Relaxed structures: ZrTaSe4

In ZrTaSe4, one Se atom in 16 (next to 3 Ta) was replaced by S, Br or Bi. All runs used one cell of 24 atoms, in which the atoms and the lattice relaxed.

ZrTaSe4 (P-3m1), relaxed in rVV10 (our DFT code):
{"group": "P-3m1", "cell": {"a": 3.678, "c": 12.447}, "sites": [["Se", "2d", "1/3", "2/3", 0.1288], ["Se", "2d", "1/3", "2/3", 0.6337], ["Ta", "1a", 0, 0, 0], ["Zr", "1b", 0, 0, 0.5]]}

ZrTaSe4 (P-3m1), relaxed in vdW-DF3-opt1 (Quantum ESPRESSO):
{"group": "P-3m1", "cell": {"a": 3.593, "c": 12.282}, "sites": [["Se", "2d", "1/3", "2/3", 0.1301], ["Se", "2d", "1/3", "2/3", 0.6355], ["Ta", "1a", 0, 0, 0], ["Zr", "1b", 0, 0, 0.5]]}

ZrTaSe4 (P-3m1), relaxed in HSE06+D3(BJ) (our DFT code):
{"group": "P-3m1", "cell": {"a": 3.56, "c": 11.918}, "sites": [["Se", "2d", "1/3", "2/3", 0.1333], ["Se", "2d", "1/3", "2/3", 0.6384], ["Ta", "1a", 0, 0, 0], ["Zr", "1b", 0, 0, 0.5]]}

S substituting for Se (next to 3 Ta) in ZrTaSe4 (P-3m1), 1 in 16, relaxed in r2SCAN+D3(BJ) (our DFT code):
{"group": "P3m1", "cell": {"a": 7.253, "c": 12.368}, "sites": [["S", "1a", 0, 0, 0.8841], ["Se", "1a", 0, 0, 0.3677], ["Se", "1c", "2/3", "1/3", 0.1225], ["Se", "1c", "2/3", "1/3", 0.6325], ["Se", "3d", 0.0003, 0.5001, 0.3682], ["Se", "3d", 0.1663, 0.3326, 0.6331], ["Se", "3d", 0.1674, 0.3348, 0.1265], ["Se", "3d", 0.5004, 0.0008, 0.8719], ["Ta", "1b", "1/3", "2/3", 0.997], ["Ta", "3d", 0.3252, 0.1626, 0.9985], ["Zr", "1b", "1/3", "2/3", 0.501], ["Zr", "3d", 0.3333, 0.1666, 0.5003]]}

S substituting for Se (next to 3 Ta) in ZrTaSe4 (P-3m1), 1 in 16, relaxed in rVV10 (our DFT code):
{"group": "P3m1", "cell": {"a": 7.34, "c": 12.418}, "sites": [["S", "1a", 0, 0, 0.8823], ["Se", "1a", 0, 0, 0.3658], ["Se", "1c", "2/3", "1/3", 0.1243], ["Se", "1c", "2/3", "1/3", 0.6343], ["Se", "3d", 0.0003, 0.5001, 0.3663], ["Se", "3d", 0.1663, 0.3325, 0.635], ["Se", "3d", 0.1676, 0.3352, 0.1288], ["Se", "3d", 0.5006, 0.0012, 0.8697], ["Ta", "1b", "1/3", "2/3", 0.9964], ["Ta", "3d", 0.3236, 0.1618, 0.9985], ["Zr", "1b", "1/3", "2/3", 0.5011], ["Zr", "3d", 0.3333, 0.1666, 0.5003]]}

S substituting for Se (next to 3 Ta) in ZrTaSe4 (P-3m1), 1 in 16, relaxed in vdW-DF3-opt1 (Quantum ESPRESSO):
{"group": "P3m1", "cell": {"a": 7.171, "c": 12.254}, "sites": [["S", "1a", 0, 0, 0.8806], ["Se", "1a", 0, 0, 0.364], ["Se", "1c", "2/3", "1/3", 0.1262], ["Se", "1c", "2/3", "1/3", 0.6362], ["Se", "3d", 0.0002, 0.5001, 0.3645], ["Se", "3d", 0.1663, 0.3326, 0.6368], ["Se", "3d", 0.1674, 0.3348, 0.1301], ["Se", "3d", 0.5005, 0.0009, 0.8682], ["Ta", "1b", "1/3", "2/3", 0.9972], ["Ta", "3d", 0.3251, 0.1626, 0.9983], ["Zr", "1b", "1/3", "2/3", 0.501], ["Zr", "3d", 0.3333, 0.1666, 0.5004]]}

S substituting for Se (next to 3 Ta) in ZrTaSe4 (P-3m1), 1 in 16, relaxed in HSE06+D3(BJ) (our DFT code):
{"group": "P3m1", "cell": {"a": 7.106, "c": 11.888}, "sites": [["S", "1a", 0, 0, 0.8772], ["Se", "1a", 0, 0, 0.3611], ["Se", "1c", "2/3", "1/3", 0.1295], ["Se", "1c", "2/3", "1/3", 0.6388], ["Se", "3d", 0.0003, 0.5002, 0.3616], ["Se", "3d", 0.1662, 0.3324, 0.6395], ["Se", "3d", 0.1671, 0.3342, 0.1333], ["Se", "3d", 0.5003, 0.0006, 0.8652], ["Ta", "1b", "1/3", "2/3", 0.9977], ["Ta", "3d", 0.326, 0.163, 0.9984], ["Zr", "1b", "1/3", "2/3", 0.5011], ["Zr", "3d", 0.3333, 0.1666, 0.5002]]}

Br substituting for Se (next to 3 Ta) in ZrTaSe4 (P-3m1), 1 in 16, relaxed in r2SCAN+D3(BJ) (our DFT code):
{"group": "P3m1", "cell": {"a": 7.33, "c": 12.438}, "sites": [["Br", "1a", 0, 0, 0.8898], ["Se", "1a", 0, 0, 0.3688], ["Se", "1c", "2/3", "1/3", 0.1501], ["Se", "1c", "2/3", "1/3", 0.6299], ["Se", "3d", 0.0019, 0.501, 0.3698], ["Se", "3d", 0.0075, 0.5038, 0.8693], ["Se", "3d", 0.1645, 0.3291, 0.1153], ["Se", "3d", 0.166, 0.3319, 0.6301], ["Ta", "1b", "1/3", "2/3", 0.0095], ["Ta", "3d", 0.3963, 0.1981, 0.9998], ["Zr", "1b", "1/3", "2/3", 0.5017], ["Zr", "3d", 0.3335, 0.1667, 0.4991]]}

Br substituting for Se (next to 3 Ta) in ZrTaSe4 (P-3m1), 1 in 16, relaxed in rVV10 (our DFT code):
{"group": "P3m1", "cell": {"a": 7.413, "c": 12.488}, "sites": [["Br", "1a", 0, 0, 0.8872], ["Se", "1a", 0, 0, 0.3669], ["Se", "1c", "2/3", "1/3", 0.1522], ["Se", "1c", "2/3", "1/3", 0.6318], ["Se", "3d", 0.0024, 0.5012, 0.368], ["Se", "3d", 0.0076, 0.5038, 0.8668], ["Se", "3d", 0.1641, 0.3282, 0.1178], ["Se", "3d", 0.1658, 0.3317, 0.632], ["Ta", "1b", "1/3", "2/3", 0.0104], ["Ta", "3d", 0.3959, 0.198, 0.9994], ["Zr", "1b", "1/3", "2/3", 0.5022], ["Zr", "3d", 0.3335, 0.1668, 0.4991]]}

Br substituting for Se (next to 3 Ta) in ZrTaSe4 (P-3m1), 1 in 16, relaxed in vdW-DF3-opt1 (Quantum ESPRESSO):
{"group": "P3m1", "cell": {"a": 7.246, "c": 12.334}, "sites": [["Br", "1a", 0, 0, 0.8885], ["Se", "1a", 0, 0, 0.3654], ["Se", "1c", "2/3", "1/3", 0.1532], ["Se", "1c", "2/3", "1/3", 0.6335], ["Se", "3d", 0.0021, 0.5011, 0.3663], ["Se", "3d", 0.006, 0.503, 0.8656], ["Se", "3d", 0.1641, 0.3281, 0.1188], ["Se", "3d", 0.166, 0.332, 0.6333], ["Ta", "1b", "1/3", "2/3", 0.0062], ["Ta", "3d", 0.3927, 0.1963, 0.0008], ["Zr", "1b", "1/3", "2/3", 0.5017], ["Zr", "3d", 0.3335, 0.1668, 0.499]]}

Br substituting for Se (next to 3 Ta) in ZrTaSe4 (P-3m1), 1 in 16, relaxed in HSE06+D3(BJ) (our DFT code):
{"group": "P3m1", "cell": {"a": 7.191, "c": 11.967}, "sites": [["Br", "1a", 0, 0, 0.8871], ["Se", "1a", 0, 0, 0.362], ["Se", "1c", "2/3", "1/3", 0.1557], ["Se", "1c", "2/3", "1/3", 0.6356], ["Se", "3d", 0.0031, 0.5015, 0.3635], ["Se", "3d", 0.0066, 0.5033, 0.8628], ["Se", "3d", 0.1645, 0.3291, 0.1221], ["Se", "3d", 0.1656, 0.3311, 0.636], ["Ta", "1b", "1/3", "2/3", 0.0063], ["Ta", "3d", 0.3923, 0.1961, 0.0007], ["Zr", "1b", "1/3", "2/3", 0.5024], ["Zr", "3d", 0.3336, 0.1668, 0.4985]]}

Bi substituting for Se (next to 3 Ta) in ZrTaSe4 (P-3m1), 1 in 16, relaxed in r2SCAN+D3(BJ) (our DFT code):
{"group": "P3m1", "cell": {"a": 7.279, "c": 12.554}, "sites": [["Bi", "1a", 0, 0, 0.8465], ["Se", "1a", 0, 0, 0.3679], ["Se", "1c", "2/3", "1/3", 0.1311], ["Se", "1c", "2/3", "1/3", 0.6284], ["Se", "3d", 0.003, 0.5015, 0.8799], ["Se", "3d", 0.166, 0.332, 0.1289], ["Se", "3d", 0.167, 0.3339, 0.6276], ["Se", "3d", 0.5, 0.0001, 0.3671], ["Ta", "1b", "1/3", "2/3", 0.0051], ["Ta", "3d", 0.3395, 0.1697, 0.007], ["Zr", "1b", "1/3", "2/3", 0.497], ["Zr", "3d", 0.3337, 0.1668, 0.4974]]}

Bi substituting for Se (next to 3 Ta) in ZrTaSe4 (P-3m1), 1 in 16, relaxed in rVV10 (our DFT code):
{"group": "P3m1", "cell": {"a": 7.364, "c": 12.618}, "sites": [["Bi", "1a", 0, 0, 0.8444], ["Se", "1a", 0, 0, 0.3662], ["Se", "1c", "2/3", "1/3", 0.1339], ["Se", "1c", "2/3", "1/3", 0.6302], ["Se", "3d", 0.0028, 0.5014, 0.8776], ["Se", "3d", 0.1661, 0.3321, 0.1311], ["Se", "3d", 0.1672, 0.3343, 0.6293], ["Se", "3d", 0.5001, 0.0002, 0.3652], ["Ta", "1b", "1/3", "2/3", 0.0051], ["Ta", "3d", 0.3405, 0.1703, 0.0073], ["Zr", "1b", "1/3", "2/3", 0.4967], ["Zr", "3d", 0.3338, 0.1669, 0.4974]]}

Bi substituting for Se (next to 3 Ta) in ZrTaSe4 (P-3m1), 1 in 16, relaxed in vdW-DF3-opt1 (Quantum ESPRESSO):
{"group": "P3m1", "cell": {"a": 7.198, "c": 12.402}, "sites": [["Bi", "1a", 0, 0, 0.8429], ["Se", "1a", 0, 0, 0.3643], ["Se", "1c", "2/3", "1/3", 0.1355], ["Se", "1c", "2/3", "1/3", 0.6325], ["Se", "3d", 0.0004, 0.5002, 0.3636], ["Se", "3d", 0.0029, 0.5014, 0.8752], ["Se", "3d", 0.166, 0.332, 0.1322], ["Se", "3d", 0.1668, 0.3335, 0.6321], ["Ta", "1b", "1/3", "2/3", 0.0048], ["Ta", "3d", 0.3422, 0.1711, 0.0067], ["Zr", "1b", "1/3", "2/3", 0.4978], ["Zr", "3d", 0.3337, 0.1669, 0.4976]]}

Bi substituting for Se (next to 3 Ta) in ZrTaSe4 (P-3m1), 1 in 16, relaxed in HSE06+D3(BJ) (our DFT code):
{"group": "P3m1", "cell": {"a": 7.121, "c": 12.048}, "sites": [["Bi", "1a", 0, 0, 0.8407], ["Se", "1a", 0, 0, 0.3616], ["Se", "1c", "2/3", "1/3", 0.1385], ["Se", "1c", "2/3", "1/3", 0.6358], ["Se", "3d", 0, 0.5, 0.3606], ["Se", "3d", 0.003, 0.5015, 0.8721], ["Se", "3d", 0.1662, 0.3323, 0.1354], ["Se", "3d", 0.167, 0.3341, 0.6349], ["Ta", "1b", "1/3", "2/3", 0.0046], ["Ta", "3d", 0.3417, 0.1709, 0.0066], ["Zr", "1b", "1/3", "2/3", 0.4973], ["Zr", "3d", 0.3338, 0.1669, 0.4977]]}
